Relaxed structures: Ag3In

The outermost plane of Ag on both faces of a (111) film of Ag3In was replaced by Li or Cd. The film has 16 atoms in its cell. They relaxed, at the in-plane lattice that an earlier step gave it.

A (111) film of Ag3In, about 10 Å thick, relaxed in PBE (VASP):
16
Lattice="5.9899 0 0 -2.9949 5.1874 0 0 0 20.336" pbc="T T F"
In 2.995 1.729 6.222
Ag 0 1.708 6.528
Ag -1.516 4.333 6.528
Ag 1.516 4.333 6.528
In 0 3.458 8.917
Ag 1.513 0.873 8.956
Ag 4.477 0.873 8.956
Ag 2.995 3.44 8.956
In 0 0 11.419
Ag 2.995 0.018 11.38
Ag 1.513 2.585 11.38
Ag 4.477 2.585 11.38
Ag 0 1.75 13.808
Ag -1.479 4.312 13.808
Ag 1.479 4.312 13.808
In 2.995 1.729 14.114

A (111) film of Ag3In, about 10 Å thick, with Li for the outermost Ag, relaxed in PBE (VASP):
16
Lattice="5.9899 0 0 -2.9949 5.1874 0 0 0 20.8953" pbc="T T F"
In 2.995 1.729 6.848
Li 0 1.708 6.939
Li -1.516 4.333 6.939
Li 1.516 4.333 6.939
Ag 1.477 0.853 9.212
Ag 4.512 0.853 9.212
In 0 3.458 9.223
Ag 2.995 3.481 9.212
In 0 0 11.672
Ag -1.477 2.605 11.684
Ag 1.477 2.605 11.684
Ag 0 5.164 11.684
In 2.995 1.729 14.047
Li 0 1.75 13.957
Li -1.479 4.312 13.957
Li 1.479 4.312 13.957

A (111) film of Ag3In, about 10 Å thick, with Cd for the outermost Ag, relaxed in PBE (VASP):
16
Lattice="5.9899 0 0 -2.9949 5.1874 0 0 0 20.8953" pbc="T T F"
Cd 0 1.72 6.357
Cd -1.505 4.327 6.357
Cd 1.505 4.327 6.357
In 2.995 1.729 6.627
Ag 1.504 0.868 9.15
Ag 4.486 0.868 9.15
Ag 2.995 3.451 9.15
In 0 3.458 9.224
In 0 0 11.671
Ag 2.995 0.007 11.746
Ag 1.504 2.59 11.746
Ag 4.486 2.59 11.746
In 2.995 1.729 14.268
Cd 0 1.738 14.538
Cd -1.49 4.318 14.538
Cd 1.49 4.318 14.538
